Relaxed structures: Sn5O6

A uniaxial stress strained Sn5O6 along [001]. Positive strain is tensile. The atoms and the rest of the lattice relaxed, so that the only stress is the imposed one.

Sn5O6 (P21/c), relaxed in PBE+D3(BJ) (VASP):
{"group": "P2_1/c", "cell": {"a": 13.434, "b": 4.883, "c": 5.863, "beta": 92.58}, "sites": [["O", "4e", 0.0459, 0.6768, 0.3696], ["O", "4e", 0.3576, 0.1766, 0.9615], ["O", "4e", 0.4412, 0.6985, 0.2086], ["Sn", "2b", 0.5, 0, 0], ["Sn", "4e", 0.1009, 0.0026, 0.1811], ["Sn", "4e", 0.3009, 0.5026, 0.1494]]}

Sn5O6 (P21/c), -2% uniaxial strain along [001], relaxed in PBE+D3(BJ) (VASP):
{"group": "P2_1/c", "cell": {"a": 13.476, "b": 4.95, "c": 5.746, "beta": 91.71}, "sites": [["O", "4e", 0.0464, 0.6716, 0.364], ["O", "4e", 0.3576, 0.1722, 0.967], ["O", "4e", 0.442, 0.6941, 0.2051], ["Sn", "2b", 0.5, 0, 0], ["Sn", "4e", 0.1003, 0.0029, 0.1812], ["Sn", "4e", 0.3017, 0.5026, 0.1498]]}

Sn5O6 (P21/c), -1% uniaxial strain along [001], relaxed in PBE+D3(BJ) (VASP):
{"group": "P2_1/c", "cell": {"a": 13.449, "b": 4.915, "c": 5.804, "beta": 92.17}, "sites": [["O", "4e", 0.0461, 0.6747, 0.3672], ["O", "4e", 0.3576, 0.1748, 0.9636], ["O", "4e", 0.4415, 0.6968, 0.2072], ["Sn", "2b", 0.5, 0, 0], ["Sn", "4e", 0.1007, 0.0029, 0.1811], ["Sn", "4e", 0.3012, 0.5027, 0.1493]]}

Sn5O6 (P21/c), +1% uniaxial strain along [001], relaxed in PBE+D3(BJ) (VASP):
{"group": "P2_1/c", "cell": {"a": 13.426, "b": 4.852, "c": 5.921, "beta": 92.98}, "sites": [["O", "4e", 0.0459, 0.6779, 0.3711], ["O", "4e", 0.3576, 0.1779, 0.9596], ["O", "4e", 0.4411, 0.6999, 0.2096], ["Sn", "2b", 0.5, 0, 0], ["Sn", "4e", 0.101, 0.0021, 0.181], ["Sn", "4e", 0.3008, 0.5024, 0.1492]]}

Sn5O6 (P21/c), +2% uniaxial strain along [001], relaxed in PBE+D3(BJ) (VASP):
{"group": "P2_1/c", "cell": {"a": 13.413, "b": 4.82, "c": 5.98, "beta": 93.4}, "sites": [["O", "4e", 0.0459, 0.6786, 0.3724], ["O", "4e", 0.3575, 0.179, 0.9578], ["O", "4e", 0.441, 0.701, 0.2104], ["Sn", "2b", 0.5, 0, 0], ["Sn", "4e", 0.1012, 0.0016, 0.1809], ["Sn", "4e", 0.3006, 0.5022, 0.1489]]}

Sn5O6 (P21/c), +2% uniaxial strain along [001], other dimensions held, relaxed in PBE+D3(BJ) (VASP):
{"group": "P2_1/c", "cell": {"a": 13.436, "b": 4.883, "c": 5.98, "beta": 92.62}, "sites": [["O", "4e", 0.0449, 0.6802, 0.3728], ["O", "4e", 0.3583, 0.1778, 0.9606], ["O", "4e", 0.4415, 0.7011, 0.212], ["Sn", "2b", 0.5, 0, 0], ["Sn", "4e", 0.1006, 0.5013, 0.6795], ["Sn", "4e", 0.3022, 0.5004, 0.1517]]}
